Relaxed structures: LiNi14Au5

A second Li atom was put on Ni sites at different distances from the first, in Li-doped Ni3Au. All runs used one cell of 20 atoms, in which the atoms and the lattice relaxed.

LiNi14Au5 (I4/m), spin-polarized, relaxed in PBEsol:
{"group": "I4/m", "cell": {"a": 8.129, "c": 7.31}, "sites": [["Au", "2b", 0, 0, 0.5], ["Au", "8h", 0.0952, 0.706, 0], ["Li", "2a", 0, 0, 0], ["Ni", "4d", 0, 0.5, 0.25], ["Ni", "8h", 0.1007, 0.7003, 0.5], ["Ni", "16i", 0.1021, 0.2033, 0.2558]]}

LiNi14Au5 (I4/m), spin-polarized, relaxed in r2SCAN (doubtful):
{"group": "I4/m", "cell": {"a": 8.189, "c": 7.346}, "sites": [["Au", "2b", 0, 0, 0.5], ["Au", "8h", 0.0938, 0.7067, 0], ["Li", "2a", 0, 0, 0], ["Ni", "4d", 0, 0.5, 0.25], ["Ni", "8h", 0.1005, 0.7012, 0.5], ["Ni", "16i", 0.1028, 0.2045, 0.2564]]}

Li2Ni13Au5 (P1), close pair, spin-polarized, relaxed in PBEsol:
20
Lattice="1.8039 5.4945 -3.6427 5.4348 -1.8316 -3.6314 -1.818 -5.4902 -3.6433" pbc="T T T"
Li 3.593 -1.821 -9.072
Ni 5.45 0.067 -9.042
Au 1.789 -1.812 -7.312
Au 5.393 -1.825 -7.301
Au 5.453 1.913 -7.253
Ni 3.62 -3.702 -7.249
Ni 3.608 0.029 -7.25
Ni 1.819 -3.679 -5.46
Ni 3.584 -1.828 -5.488
Ni 5.421 0.048 -5.499
Ni 3.589 1.817 -5.451
Ni 0.009 -1.908 -5.423
Ni 1.816 -0.022 -5.425
Li -1.793 -5.493 -3.66
Ni 1.783 -1.821 -3.665
Au -0.032 -3.72 -3.632
Au 3.663 -0.043 -3.62
Ni 1.798 1.844 -3.643
Ni 0.019 -1.839 -1.864
Ni 1.814 0.029 -1.864

Li2Ni13Au5 (P1), close pair, spin-polarized, relaxed in r2SCAN (doubtful):
20
Lattice="1.8191 5.5242 -3.6666 5.4846 -1.8442 -3.6573 -1.8349 -5.5227 -3.6722" pbc="T T T"
Li 3.623 -1.831 -9.137
Ni 5.503 0.07 -9.113
Au 1.8 -1.83 -7.376
Au 5.442 -1.837 -7.36
Ni 3.655 -3.73 -7.254
Ni 3.643 0.021 -7.255
Au 5.5 1.927 -7.303
Ni 1.832 -3.71 -5.503
Ni 0.008 -1.919 -5.467
Ni 3.607 -1.844 -5.53
Ni 1.832 -0.031 -5.461
Ni 5.467 0.063 -5.54
Ni 3.613 1.834 -5.497
Au -0.03 -3.754 -3.671
Ni 1.794 -1.829 -3.713
Au 3.703 -0.044 -3.651
Ni 1.806 1.851 -3.656
Ni 0.028 -1.863 -1.879
Ni 1.844 0.035 -1.889
Li 0.026 -0.006 -0.036

Li2Ni13Au5 (C2/m), middle pair, spin-polarized, relaxed in PBEsol:
{"group": "C2/m", "cell": {"a": 11.43, "b": 7.375, "c": 8.085, "beta": 134.84}, "sites": [["Au", "2a", 0, 0, 0], ["Au", "4i", 0.0991, 0.5, 0.4102], ["Au", "4i", 0.204, 0, 0.8105], ["Li", "4i", 0.202, 0.5, 0.8011], ["Ni", "2b", 0, 0.5, 0], ["Ni", "4h", 0, 0.2385, 0.5], ["Ni", "4i", 0.0996, 0, 0.3983], ["Ni", "8j", 0.0937, 0.2512, 0.8946], ["Ni", "8j", 0.1986, 0.2565, 0.3013]]}

Li2Ni13Au5 (C2/m), middle pair, spin-polarized, relaxed in r2SCAN (doubtful):
{"group": "C2/m", "cell": {"a": 11.535, "b": 7.409, "c": 8.165, "beta": 134.94}, "sites": [["Au", "2c", 0, 0, 0.5], ["Au", "4i", 0.1077, 0.5, 0.3131], ["Au", "4i", 0.1874, 0, 0.0862], ["Li", "4i", 0.0993, 0, 0.3005], ["Ni", "2d", 0, 0.5, 0.5], ["Ni", "4g", 0, 0.2626, 0], ["Ni", "4i", 0.2002, 0.5, 0.1017], ["Ni", "8j", 0.1027, 0.2571, 0.801], ["Ni", "8j", 0.1989, 0.2516, 0.6081]]}

Li2Ni13Au5 (I-4), far pair, spin-polarized, relaxed in PBEsol:
{"group": "I-4", "cell": {"a": 8.148, "c": 7.295}, "sites": [["Au", "2b", 0, 0, 0.5], ["Au", "8g", 0.0933, 0.7022, 0.0023], ["Li", "2a", 0, 0, 0], ["Li", "2c", 0, 0.5, 0.25], ["Ni", "2d", 0, 0.5, 0.75], ["Ni", "8g", 0.1024, 0.1998, 0.2549], ["Ni", "8g", 0.103, 0.7036, 0.5041], ["Ni", "8g", 0.1052, 0.2031, 0.7448]]}

Li2Ni13Au5 (I-4), far pair, spin-polarized, relaxed in r2SCAN (doubtful):
{"group": "I-4", "cell": {"a": 8.213, "c": 7.339}, "sites": [["Au", "2b", 0, 0, 0.5], ["Au", "8g", 0.0925, 0.7023, 0.0023], ["Li", "2a", 0, 0, 0], ["Li", "2c", 0, 0.5, 0.25], ["Ni", "2d", 0, 0.5, 0.75], ["Ni", "8g", 0.1016, 0.2004, 0.2552], ["Ni", "8g", 0.103, 0.7043, 0.5074], ["Ni", "8g", 0.1066, 0.2038, 0.7447]]}

Ni3Au (I4/mmm), spin-polarized, relaxed in r2SCAN (doubtful):
{"group": "I4/mmm", "cell": {"a": 3.676, "c": 7.285}, "sites": [["Au", "2b", 0, 0, 0.5], ["Ni", "2a", 0, 0, 0], ["Ni", "4d", 0, 0.5, 0.25]]}
